Relaxed structures: RbVP2S7

In RbVP2S7, one S atom in 28 (site 2 of 4) was replaced by Br or Sb. All runs used one cell of 44 atoms, in which the atoms and the lattice relaxed.

RbVP2S7 (C2), spin-polarized, relaxed in r2SCAN:
{"group": "C2", "cell": {"a": 8.627, "b": 9.688, "c": 6.608, "beta": 97.57}, "sites": [["P", "4c", 0.1985, 0.7438, 0.5824], ["Rb", "2a", 0, 0.0049, 0], ["S", "2b", 0, 0.8756, 0.5], ["S", "4c", 0.135, 0.5712, 0.7198], ["S", "4c", 0.162, 0.3626, 0.2198], ["S", "4c", 0.189, 0.2275, 0.6682], ["V", "2b", 0, 0.3887, 0.5]]}

RbVP2S7 (C2), spin-polarized, relaxed in PBEsol:
{"group": "C2", "cell": {"a": 8.56, "b": 9.535, "c": 6.503, "beta": 98.2}, "sites": [["P", "4c", 0.1986, 0.7438, 0.5813], ["Rb", "2a", 0, 0.0022, 0], ["S", "2b", 0, 0.8808, 0.5], ["S", "4c", 0.1335, 0.5687, 0.7224], ["S", "4c", 0.1559, 0.3644, 0.2186], ["S", "4c", 0.1885, 0.227, 0.6729], ["V", "2b", 0, 0.3886, 0.5]]}

Br substituting for S (site 2 of 4) in RbVP2S7 (C2), 1 in 28, spin-polarized, relaxed in r2SCAN:
44
Lattice="-7.8029 -0.0743 -6.5999 9.5156 -0.0133 -6.4786 -0.891 -9.7555 6.4725" pbc="T T T"
S 1.211 -1.326 -9.72
P 2.897 -2.575 -9.292
S -1.649 -2.789 -8.83
S 2.395 -4.311 -8.421
S 3.926 -1.395 -8.014
Rb 5.213 -4.896 -6.477
Rb -3.505 -4.781 -6.45
Rb -7.574 -0.192 -6.448
S 2.064 -6.282 -5.157
S -2.236 -1.413 -5.145
S 6.403 -1.295 -5.098
S -0.537 -4.225 -4.731
S -1.102 -7.586 -4.459
S -5.469 -2.668 -4.493
S 3.219 -2.646 -4.428
P 3.058 -7.432 -3.844
P -1.253 -2.571 -3.816
P 7.397 -2.504 -3.825
V -3.978 -1.168 -3.367
S -3.952 -6.225 -3.253
V 0.369 -6.033 -3.338
V 4.718 -1.088 -3.297
S 0.38 -1.317 -3.195
S 4.629 -6.068 -3.121
P -2.289 -7.491 -2.802
P 6.428 -7.097 -2.805
P 2.066 -2.581 -2.755
S -6.848 -7.728 -2.315
S 1.838 -7.655 -2.251
S -2.502 -2.757 -2.233
S -2.891 -9.212 -1.949
S 1.469 -4.301 -1.893
Br 5.796 -9.087 -1.723
S -1.244 -6.342 -1.502
S 3.098 -1.428 -1.453
S 7.408 -6.049 -1.447
Rb -0.009 -9.774 0.029
S 1.258 -6.193 1.408
S -5.606 -9.003 1.737
S -1.404 -4.109 1.722
S 2.932 -9.033 1.772
S -2.038 -7.474 2.053
P 2.198 -7.407 2.727
V -0.394 -5.852 3.19

Br substituting for S (site 2 of 4) in RbVP2S7 (C2), 1 in 28, spin-polarized, relaxed in PBEsol:
44
Lattice="-7.7333 -0.0737 -6.457 9.4298 -0.0192 -6.3371 -0.8793 -9.6143 6.3273" pbc="T T T"
Rb 1.96 -0.112 -12.489
S 1.153 -1.299 -9.354
P 2.86 -2.56 -9.092
S -1.736 -2.838 -8.67
S 2.438 -4.359 -8.276
S 3.938 -1.4 -7.824
Rb -3.443 -4.719 -6.177
Rb 5.174 -4.749 -6.192
S 2.03 -6.21 -5.098
S -2.23 -1.369 -5.057
S 6.342 -1.263 -5.014
S -0.448 -4.154 -4.675
S -1.145 -7.435 -4.456
S -5.469 -2.539 -4.484
S 3.134 -2.532 -4.425
P 3.03 -7.335 -3.75
P -1.25 -2.553 -3.732
P 7.328 -2.472 -3.721
V 0.368 -5.958 -3.313
V -3.949 -1.154 -3.328
V 4.671 -1.07 -3.262
S -3.969 -6.128 -3.036
S 0.324 -1.315 -2.962
S 4.529 -5.947 -2.939
P -2.271 -7.411 -2.753
P 6.343 -6.994 -2.774
P 2.052 -2.574 -2.697
S -6.919 -7.649 -2.34
S 1.732 -7.636 -2.233
S -2.599 -2.789 -2.225
S -2.803 -9.178 -1.918
S 1.567 -4.36 -1.88
Br 5.816 -9.078 -1.717
S -1.191 -6.243 -1.484
S 7.402 -5.942 -1.453
S 3.11 -1.396 -1.424
Rb 0.006 -9.615 0.186
S 1.236 -6.068 1.321
S -1.258 -4.007 1.647
S 2.992 -8.878 1.688
S -5.417 -8.845 1.683
S -2.048 -7.223 1.874
P 2.178 -7.291 2.645
V -0.418 -5.787 3.052

Br substituting for S (site 2 of 4) in RbVP2S7 (C2), 1 in 28, spin-polarized, relaxed in HSE06:
44
Lattice="-7.795 -0.0987 -6.8053 9.4932 -0.0195 -6.665 -0.8936 -9.8093 6.6426" pbc="T T T"
S 1.209 -1.396 -10.052
P 2.881 -2.621 -9.586
S -1.654 -2.806 -9.125
S 2.44 -4.346 -8.711
S 3.897 -1.382 -8.341
Rb -3.565 -4.893 -6.665
Rb -7.513 -0.19 -6.658
S 2.058 -6.349 -5.256
S -2.261 -1.431 -5.24
S 6.396 -1.281 -5.171
S -0.624 -4.276 -4.83
S -1.088 -7.634 -4.571
S -5.426 -2.667 -4.591
S 3.244 -2.679 -4.534
P 3.058 -7.475 -3.926
P -1.257 -2.59 -3.931
P 7.37 -2.528 -3.921
V -3.989 -1.182 -3.464
S -3.951 -6.322 -3.384
V 0.356 -6.075 -3.446
S 0.384 -1.361 -3.357
V 4.701 -1.079 -3.387
S 4.607 -6.138 -3.228
P -2.296 -7.562 -2.931
P 6.403 -7.169 -2.896
P 2.058 -2.615 -2.896
S -6.828 -7.804 -2.43
S 1.821 -7.69 -2.353
S -2.498 -2.697 -2.327
S -2.86 -9.29 -2.074
S 1.453 -4.324 -2.023
Br 5.752 -9.121 -1.819
S -1.262 -6.401 -1.629
S 3.062 -1.453 -1.581
S 7.342 -6.106 -1.532
Rb 0.008 -9.772 -0.02
Rb -4.282 -4.975 -0.048
S 1.275 -6.278 1.465
S -5.589 -9.052 1.836
S -1.457 -4.133 1.806
S 2.922 -9.099 1.864
S -2.052 -7.564 2.161
P 2.187 -7.462 2.812
V -0.42 -5.885 3.278

Sb substituting for S (site 2 of 4) in RbVP2S7 (C2), 1 in 28, spin-polarized, relaxed in r2SCAN:
44
Lattice="-7.8193 -0.0537 -6.6855 9.4771 0.0877 -6.4948 -0.9092 -9.8466 6.6061" pbc="T T T"
S 1.113 -1.216 -9.694
P 2.819 -2.478 -9.351
S -1.742 -2.707 -8.876
S 2.326 -4.216 -8.475
S 3.864 -1.303 -8.079
Rb 5.168 -4.847 -6.456
Rb -3.551 -4.743 -6.513
Rb -7.403 -0.079 -6.323
S -2.3 -1.509 -5.212
S 2.028 -6.344 -5.142
S 6.358 -1.295 -5.081
S -0.533 -4.259 -4.746
S -5.587 -2.625 -4.576
S -1.123 -7.624 -4.433
S 3.164 -2.602 -4.43
P -1.291 -2.615 -3.86
P 3.086 -7.358 -3.757
P 7.362 -2.425 -3.748
V -3.968 -1.166 -3.381
S -3.989 -6.234 -3.315
V 0.34 -6.062 -3.321
V 4.656 -1.061 -3.302
S 0.295 -1.312 -3.193
S 4.596 -5.961 -3.126
P -2.341 -7.506 -2.8
P 1.994 -2.553 -2.761
P 6.325 -7.155 -2.693
S -6.887 -7.629 -2.329
S -2.566 -2.826 -2.29
S 1.827 -7.613 -2.188
S -2.985 -9.206 -1.934
S 1.434 -4.283 -1.897
Sb 5.89 -9.325 -1.529
S -1.311 -6.34 -1.502
S 7.361 -5.905 -1.472
S 3.021 -1.374 -1.472
Rb -0.144 -9.692 0.16
S 1.218 -6.257 1.429
S -1.311 -4.109 1.816
S 2.855 -9.103 1.873
S -5.472 -9.049 1.904
S -1.999 -7.401 2.12
P 2.177 -7.425 2.762
V -0.463 -5.912 3.242

Sb substituting for S (site 2 of 4) in RbVP2S7 (C2), 1 in 28, spin-polarized, relaxed in PBEsol:
44
Lattice="-7.7267 -0.0892 -6.5059 9.3936 0.0879 -6.3535 -0.9342 -9.6687 6.4169" pbc="T T T"
S 1.071 -1.19 -9.355
P 2.787 -2.467 -9.136
S -1.813 -2.748 -8.707
S 2.373 -4.246 -8.284
S 3.894 -1.271 -7.91
Rb -3.45 -4.762 -6.215
Rb 5.144 -4.727 -6.167
Rb 1.195 -9.627 -5.989
S -2.358 -1.578 -5.151
S 1.98 -6.267 -5.079
S 6.251 -1.25 -5.041
S -0.382 -4.145 -4.646
S -5.549 -2.563 -4.52
S 3.055 -2.479 -4.465
S -1.172 -7.452 -4.434
P 3.045 -7.239 -3.656
P -1.309 -2.585 -3.731
P 7.269 -2.355 -3.682
V 0.322 -5.98 -3.293
V -3.923 -1.139 -3.333
V 4.558 -1.015 -3.308
S -4.007 -6.114 -3.081
S 4.495 -5.832 -2.941
S 0.185 -1.269 -2.892
P -2.333 -7.418 -2.749
P 6.241 -7.06 -2.681
P 1.939 -2.545 -2.746
S -6.934 -7.578 -2.309
S 1.718 -7.565 -2.155
S -2.67 -2.871 -2.242
S -2.881 -9.18 -1.927
S 1.541 -4.337 -1.886
Sb 5.986 -9.324 -1.619
S -1.249 -6.245 -1.483
S 7.313 -5.769 -1.499
S 3.017 -1.338 -1.495
Rb -0.153 -9.579 0.309
S 1.157 -6.099 1.332
S 2.924 -8.871 1.737
S -1.206 -3.979 1.708
S -5.306 -8.876 1.837
S -2.043 -7.194 1.945
P 2.121 -7.258 2.681
V -0.509 -5.772 3.097
